Pr2ZnSi (P4/mmm)

This crystal was built from La2ZnSi (P4/mmm) by replacing La by Pr.

We optimised the atoms and lattice with plane-wave PBEsol in VASP, keeping the symmetry. For comparison we relaxed it with the hybrid HSE06 (our DFT code).

Computing times, on virtual CPUs of a shared Intel Xeon server
Method | k-points | One run
PBEsol (VASP) | 7×7×9 | not given
r2SCAN (our DFT code) | 7×7×9 | 3.2 min on 8 CPUs
HSE06 (our DFT code) | 6×6×7 | 3.2 min on 16 CPUs
One run is the wall time to compute the 4-atom cell from scratch, at fixed geometry with those k-points, plus any analysis of its bands, orbitals and charges, which differs between methods.

A machine-learned potential finds that this structure, once disturbed, distorts and gains at least 60 meV per atom. In a related crystal, the density of states at E_F still moved on a denser k-mesh. PBEsol: Without U the 4f levels lie too near the Fermi level. HSE06: An open 4f shell can settle in one of several states, which need not be the lowest. HSE06 tends to make a metal's bands too wide and its moments too large, so a GGA is often nearer to measurement. The density of states is a broadened average over interpolated bands, and can be 20% or more from the value at the Fermi level itself. Bulk Pr2ZnSi was computed with parallel spins. At its relaxed geometry under PBEsol, one antiparallel start ends about 20 meV per magnetic atom higher, and no other order was tried. A review of the runs doubts the formation energy from r2SCAN (our DFT code), as the reference from which the result counts may be unsound.

The crystal is tetragonal (P4/mmm). Its primitive cell in POSCAR format:
Pr2ZnSi
1.0
4.8025 0 0
0 4.8025 0
0 0 3.8344
Si Zn Pr
1 1 2
Direct
0.5 0.5 0
0 0 0
0 0.5 0.5
0.5 0 0.5

At 0 K, the machine-learned potential SevenNet-0 finds no imaginary vibration in a supercell of 64 atoms.

Method | Formation energy (eV/atom) | Spin moment per atom (μB) | Volume per atom (Å³) | Density of states at E_F (states/eV per atom)
PBEsol | −0.416 | 1.13 | 22.11 | 3.80
HSE06 | n/a | 1.12 | 24.33 | 0.48

It has no band gap in PBEsol, and the states at the Fermi level are mainly Pr f. It has none in HSE06 either. All-electron LDA in the program FLEUR disagrees on the density of states at E_F, giving 5.40 states/eV per atom. r2SCAN in our DFT code disagrees on the formation energy, giving −0.616 eV/atom.